Relaxed structures: CsO

A uniaxial stress strained CsO along [010]. Positive strain is tensile. The atoms and the rest of the lattice relaxed, so that the only stress is the imposed one.

CsO (Cmce), relaxed in r2SCAN (our DFT code):
{"group": "Cmce", "cell": {"a": 7.554, "b": 7.707, "c": 7.216}, "sites": [["Cs", "8e", 0.25, 0.1612, 0.75], ["O", "8f", 0, 0.0774, 0.4377]]}

CsO (Cmce), relaxed in LDA (VASP):
{"group": "Cmce", "cell": {"a": 7.326, "b": 7.426, "c": 7.043}, "sites": [["Cs", "8e", 0.25, 0.1661, 0.75], ["O", "8f", 0, 0.0783, 0.4361]]}

CsO (Cmce), relaxed in GAM (VASP):
{"group": "Cmce", "cell": {"a": 7.701, "b": 7.895, "c": 7.433}, "sites": [["Cs", "8e", 0.25, 0.1651, 0.75], ["O", "8f", 0, 0.0744, 0.4388]]}

CsO (Cmce), +0.75% uniaxial strain along [010], relaxed in r2SCAN (our DFT code):
{"group": "Cmce", "cell": {"a": 7.547, "b": 7.764, "c": 7.193}, "sites": [["Cs", "8e", 0.25, 0.1613, 0.75], ["O", "8f", 0, 0.0766, 0.4372]]}

CsO (Cmce), +0.75% uniaxial strain along [010], relaxed in PBEsol (our DFT code):
{"group": "Cmce", "cell": {"a": 7.435, "b": 7.648, "c": 7.112}, "sites": [["Cs", "8e", 0.25, 0.1629, 0.75], ["O", "8f", 0, 0.0764, 0.4363]]}

CsO (Cmce), +0.75% uniaxial strain along [010], relaxed in LDA (VASP):
{"group": "Cmce", "cell": {"a": 7.317, "b": 7.482, "c": 7.019}, "sites": [["Cs", "8e", 0.25, 0.1664, 0.75], ["O", "8f", 0, 0.0776, 0.4356]]}

CsO (Cmce), +0.75% uniaxial strain along [010], relaxed in GAM (VASP):
{"group": "Cmce", "cell": {"a": 7.695, "b": 7.954, "c": 7.411}, "sites": [["Cs", "8e", 0.25, 0.1649, 0.75], ["O", "8f", 0, 0.0738, 0.4384]]}

CsO (Cmce), +1.5% uniaxial strain along [010], relaxed in r2SCAN (our DFT code):
{"group": "Cmce", "cell": {"a": 7.541, "b": 7.822, "c": 7.17}, "sites": [["Cs", "8e", 0.25, 0.1613, 0.75], ["O", "8f", 0, 0.0759, 0.4366]]}

CsO (Cmce), +1.5% uniaxial strain along [010], relaxed in PBEsol (our DFT code):
{"group": "Cmce", "cell": {"a": 7.429, "b": 7.705, "c": 7.089}, "sites": [["Cs", "8e", 0.25, 0.1628, 0.75], ["O", "8f", 0, 0.0757, 0.4358]]}

CsO (Cmce), +1.5% uniaxial strain along [010], relaxed in LDA (VASP):
{"group": "Cmce", "cell": {"a": 7.308, "b": 7.537, "c": 6.997}, "sites": [["Cs", "8e", 0.25, 0.1667, 0.75], ["O", "8f", 0, 0.0768, 0.435]]}

CsO (Cmce), +1.5% uniaxial strain along [010], relaxed in GAM (VASP):
{"group": "Cmce", "cell": {"a": 7.689, "b": 8.013, "c": 7.388}, "sites": [["Cs", "8e", 0.25, 0.1646, 0.75], ["O", "8f", 0, 0.0732, 0.438]]}

CsO (Cmce), +2.25% uniaxial strain along [010], relaxed in r2SCAN (our DFT code) (doubtful: two programs disagree under PBEsol):
{"group": "Cmce", "cell": {"a": 7.535, "b": 7.88, "c": 7.147}, "sites": [["Cs", "8e", 0.25, 0.1612, 0.75], ["O", "8f", 0, 0.0752, 0.4362]]}

CsO (Cmce), +2.25% uniaxial strain along [010], relaxed in PBEsol (our DFT code) (doubtful: two programs disagree under PBEsol):
{"group": "Cmce", "cell": {"a": 7.422, "b": 7.762, "c": 7.068}, "sites": [["Cs", "8e", 0.25, 0.1627, 0.75], ["O", "8f", 0, 0.075, 0.4353]]}

CsO (Cmce), +2.25% uniaxial strain along [010], relaxed in LDA (VASP):
{"group": "Cmce", "cell": {"a": 7.3, "b": 7.593, "c": 6.974}, "sites": [["Cs", "8e", 0.25, 0.1669, 0.75], ["O", "8f", 0, 0.076, 0.4345]]}

CsO (Cmce), +2.25% uniaxial strain along [010], relaxed in GAM (VASP):
{"group": "Cmce", "cell": {"a": 7.684, "b": 8.072, "c": 7.364}, "sites": [["Cs", "8e", 0.25, 0.1641, 0.75], ["O", "8f", 0, 0.0726, 0.4377]]}

CsO (Cmce), +2.25% uniaxial strain along [010], other dimensions held, relaxed in r2SCAN (our DFT code):
{"group": "Cmce", "cell": {"a": 7.553, "b": 7.88, "c": 7.216}, "sites": [["Cs", "8e", 0.25, 0.1609, 0.75], ["O", "8f", 0, 0.0754, 0.437]]}

CsO (Cmce), +2.25% uniaxial strain along [010], other dimensions held, relaxed in PBEsol (our DFT code):
{"group": "Cmce", "cell": {"a": 7.443, "b": 7.762, "c": 7.134}, "sites": [["Cs", "8e", 0.25, 0.1623, 0.75], ["O", "8f", 0, 0.0752, 0.4361]]}

CsO (Cmce), +2.25% uniaxial strain along [010], other dimensions held, relaxed in LDA (VASP):
{"group": "Cmce", "cell": {"a": 7.326, "b": 7.593, "c": 7.042}, "sites": [["Cs", "8e", 0.25, 0.1665, 0.75], ["O", "8f", 0, 0.0762, 0.4353]]}

CsO (Cmce), +2.25% uniaxial strain along [010], other dimensions held, relaxed in GAM (VASP):
{"group": "Cmce", "cell": {"a": 7.7, "b": 8.072, "c": 7.433}, "sites": [["Cs", "8e", 0.25, 0.1637, 0.75], ["O", "8f", 0, 0.0727, 0.4384]]}
